Relaxed structures: Hf3Zr6N

Films of Hf3Zr6N were cut with (010) or (110) faces. Each has the bulk's composition, and bare surfaces. Indices refer to the conventional cell of the ordered crystal (Cmc21). On the hexagonal axes of the simpler crystal in which Zr and Hf aren't told apart, (010) is of the type {10-10} and (110) is of the type {10-10}. The in-plane lattice was held at the bulk's, and all atoms relaxed.

Hf3Zr6N (Cmc21), relaxed in r2SCAN+SOC:
{"group": "Cmc2_1", "cell": {"a": 9.72, "b": 16.936, "c": 5.14}, "sites": [["Hf", "4a", 0, 0.1112, 0.4985], ["Hf", "8b", 0.1642, 0.387, 0.998], ["N", "4a", 0, 0.3344, 0.757], ["Zr", "4a", 0, 0.2236, 0.0002], ["Zr", "4a", 0, 0.4431, 0.5023], ["Zr", "8b", 0.1634, 0.2785, 0.5042], ["Zr", "8b", 0.1654, 0.0546, 0.997]]}

The (010) surface of Hf3Zr6N (Cmc21), 8.4 Å film, relaxed in r2SCAN:
20
Lattice="5.1399 0 0 0 9.7238 0 0 0 19.5288" pbc="T T F"
Zr 0.026 1.545 6.595
Zr 5.085 4.862 6.562
Zr 0.026 8.179 6.595
Hf 2.575 0 7.433
Hf 2.581 3.243 7.497
Hf 2.581 6.481 7.497
N 3.839 4.862 8.31
Zr 5.132 0 9.34
Zr 5.123 3.285 9.325
Zr 5.123 6.439 9.325
Zr 2.553 1.577 10.204
Zr 2.562 4.862 10.189
Zr 2.553 8.147 10.204
N 1.269 0 11.219
Hf 0.011 1.619 12.031
Hf 0.011 8.104 12.031
Hf 0.005 4.862 12.096
Zr 2.596 3.317 12.934
Zr 2.596 6.407 12.934
Zr 2.516 0 12.967

The (010) surface of Hf3Zr6N (Cmc21), 8.4 Å film, relaxed in PBEsol:
20
Lattice="5.0865 0 0 0 9.5951 0 0 0 19.5288" pbc="T T F"
Zr 5.083 1.537 6.646
Zr 5.046 4.798 6.596
Zr 5.083 8.058 6.646
Hf 2.529 0 7.469
Hf 2.558 3.2 7.517
Hf 2.558 6.395 7.517
N 3.81 4.798 8.344
Zr 5.085 0 9.335
Zr 0.002 3.236 9.319
Zr 0.002 6.36 9.319
Zr 2.546 1.562 10.21
Zr 2.541 4.798 10.194
Zr 2.546 8.033 10.21
N 1.267 0 11.185
Hf 0.015 1.597 12.012
Hf 0.015 7.998 12.012
Hf 5.072 4.798 12.059
Zr 2.502 0 12.933
Zr 2.54 3.261 12.883
Zr 2.54 6.334 12.883

The (010) surface of Hf3Zr6N (Cmc21), 8.4 Å film, relaxed in r2SCAN+SOC:
20
Lattice="5.1399 0 0 0 9.7194 0 0 0 19.5288" pbc="T T F"
Zr 0.028 1.545 6.598
Zr 5.087 4.86 6.563
Zr 0.028 8.175 6.598
Hf 2.576 0 7.435
Hf 2.581 3.242 7.497
Hf 2.581 6.477 7.497
N 3.837 4.86 8.31
Zr 5.13 0 9.34
Zr 5.121 3.284 9.327
Zr 5.121 6.435 9.327
Zr 2.551 1.575 10.202
Zr 2.56 4.86 10.188
Zr 2.551 8.144 10.202
N 1.267 0 11.219
Hf 0.011 1.618 12.031
Hf 0.011 8.102 12.031
Hf 0.006 4.86 12.094
Zr 2.598 3.315 12.931
Zr 2.598 6.404 12.931
Zr 2.517 0 12.966

The (110) surface of Hf3Zr6N (Cmc21), 8.3 Å film, relaxed in r2SCAN:
20
Lattice="5.1399 0 0 0 9.7678 0 0 0 19.478" pbc="T T F"
Zr 2.496 4.883 6.536
Hf 2.582 1.553 6.625
Zr 2.603 8.243 6.578
Zr 5.136 3.275 7.447
Zr 0.012 9.764 7.406
Hf 0.009 6.513 7.475
N 1.275 4.914 8.307
Hf 2.577 0.023 9.327
Zr 2.555 3.313 9.28
Zr 2.567 6.506 9.28
Zr 5.124 1.609 10.198
Hf 0.007 4.899 10.151
Zr 5.137 8.184 10.198
N 3.845 0.008 11.171
Zr 2.566 1.647 12.031
Hf 2.579 8.176 12.003
Zr 2.582 4.925 12.072
Zr 5.066 0.039 12.942
Hf 0.012 3.368 12.853
Zr 0.033 6.446 12.9

The (110) surface of Hf3Zr6N (Cmc21), 8.3 Å film, relaxed in PBEsol:
20
Lattice="5.0865 0 0 0 9.632 0 0 0 19.478" pbc="T T F"
Zr 2.485 4.82 6.568
Zr 2.544 8.115 6.621
Hf 2.53 1.546 6.664
Zr 5.077 9.628 7.448
Zr 0.004 3.232 7.469
Hf 0.009 6.426 7.494
N 1.273 4.843 8.335
Hf 2.555 0.023 9.318
Zr 2.551 3.261 9.273
Zr 2.557 6.422 9.271
Zr 0.007 1.592 10.205
Hf 0.012 4.83 10.16
Zr 0.014 8.063 10.207
N 3.816 0.01 11.143
Zr 2.547 1.621 12.009
Zr 2.534 4.857 12.03
Hf 2.553 8.059 11.984
Hf 5.073 3.307 12.814
Zr 5.028 0.033 12.91
Zr 0.001 6.37 12.857

The (110) surface of Hf3Zr6N (Cmc21), 8.3 Å film, relaxed in r2SCAN+SOC:
20
Lattice="5.1399 0 0 0 9.7635 0 0 0 19.478" pbc="T T F"
Zr 2.496 4.878 6.536
Hf 2.583 1.555 6.628
Zr 2.605 8.242 6.581
Zr 5.135 3.274 7.446
Zr 0.013 9.759 7.41
Hf 0.008 6.509 7.475
N 1.274 4.912 8.307
Hf 2.577 0.023 9.329
Zr 2.554 3.311 9.279
Zr 2.567 6.504 9.279
Hf 0.007 4.896 10.149
Zr 5.124 1.609 10.199
Zr 5.137 8.179 10.199
N 3.844 0.007 11.171
Zr 2.565 1.645 12.032
Hf 2.578 8.174 12.003
Zr 2.583 4.924 12.068
Hf 0.013 3.365 12.85
Zr 5.066 0.041 12.942
Zr 0.035 6.441 12.897
